KCsAl2Si2 (P4mm)

KCsAl2Si2 was derived from KNaAl2Si2 (P4mm) by replacing Na by Cs.

Method
Structure relaxed by r2SCAN in the program VASP. Relaxed separately: PBEsol (Quantum ESPRESSO), the machine-learned potential SevenNet-0 and LDA (GPAW).

Computing times, on virtual CPUs of a shared Intel Xeon server
Method | k-points | One run
r2SCAN (VASP) | 9×9×5 | not given
r2SCAN (GPAW) | 9×9×5 | 1.7 min on 6 CPUs
PBEsol (Quantum ESPRESSO) | 9×9×5 | not given
LDA (GPAW) | 9×9×5 | 76 s on 2 CPUs
r2SCAN+rVV10 (VASP) | 9×9×5 | not given
HSE12 (VASP) | 5×5×3 | not given
HSE06 (VASP) | 8×8×6 | not given
SevenNet-0 | n/a | under 1 s on 1 CPU
One run is the wall time to compute the 6-atom cell from scratch, at fixed geometry with those k-points, plus any analysis of its bands, orbitals and charges, which differs between methods. HSE06 (VASP) takes its exact exchange from every second k-point along each axis.

The density of states is a broadened average over interpolated bands, and can be 20% or more from the value at the Fermi level itself.

Structure
{"space_group": "P4mm (No. 99)", "abc_angstrom": [4.259, 4.259, 9.375], "angles": [90, 90, 90], "sites": [["Cs", "1b", 0.5, 0.5, 0.2854], ["Al", "2c", 0, 0.5, 0.6435], ["Si", "1a", 0, 0, 0.4895], ["Si", "1b", 0.5, 0.5, 0.8015], ["K", "1a", 0, 0, 0.9453]]}

Properties
Formation energy (eV/atom): r2SCAN gives −0.127, PBEsol gives −0.100, SevenNet-0 gives −0.168, LDA gives −0.137
Volume per atom (Å³): r2SCAN gives 28.34, PBEsol gives 27.05, SevenNet-0 gives 31.89, LDA gives 25.70
Density of states at E_F (states/eV per atom): r2SCAN gives 0.10, PBEsol gives 0.12, LDA gives 0.12

It has no band gap in r2SCAN, and the states at the Fermi level are mainly Si p. It has none in HSE06 either.

Stability
At 0 K, SevenNet-0 finds almost no stiffness against one strain.